Relaxed structures: LiZrSiP

In LiZrSiP, one Li atom in 8 was replaced by Zn or Cd. All runs used one cell of 32 atoms, in which the atoms and the lattice relaxed.

LiZrSiP (P4/nmm), relaxed in LDA (VASP):
{"group": "P4/nmm", "origin": 2, "cell": {"a": 3.537, "c": 9.594}, "sites": [["Li", "2b", 0.25, 0.75, 0.5], ["P", "2c", 0.25, 0.25, 0.6752], ["Si", "2a", 0.25, 0.75, 0], ["Zr", "2c", 0.25, 0.25, 0.2244]]}

Zn substituting for Li in LiZrSiP (P4/nmm), 1 in 8, relaxed in LDA (VASP):
{"group": "I-4m2", "cell": {"a": 7.085, "c": 19.117}, "sites": [["Li", "2b", 0, 0, 0.5], ["Li", "4f", 0, 0.5, 0.0004], ["Li", "8g", 0.2479, 0.2479, 0.5], ["P", "8i", 0, 0.249, 0.9122], ["P", "8i", 0, 0.2506, 0.4124], ["Si", "2c", 0, 0.5, 0.25], ["Si", "2d", 0, 0.5, 0.75], ["Si", "4e", 0, 0, 0.2501], ["Si", "8h", 0.2499, 0.2501, 0.75], ["Zn", "2a", 0, 0, 0], ["Zr", "8i", 0, 0.2478, 0.6376], ["Zr", "8i", 0, 0.2506, 0.1381]]}

Cd substituting for Li in LiZrSiP (P4/nmm), 1 in 8, relaxed in LDA (VASP):
{"group": "I-4m2", "cell": {"a": 7.103, "c": 19.336}, "sites": [["Cd", "2a", 0, 0, 0], ["Li", "2b", 0, 0, 0.5], ["Li", "4f", 0, 0.5, 0.5005], ["Li", "8g", 0.2439, 0.2439, 0.5], ["P", "8i", 0, 0.2515, 0.4122], ["P", "8i", 0, 0.256, 0.9073], ["Si", "2c", 0, 0.5, 0.25], ["Si", "2d", 0, 0.5, 0.75], ["Si", "4e", 0, 0, 0.2499], ["Si", "8h", 0.2497, 0.2503, 0.25], ["Zr", "8i", 0, 0.2455, 0.639], ["Zr", "8i", 0, 0.2506, 0.1393]]}
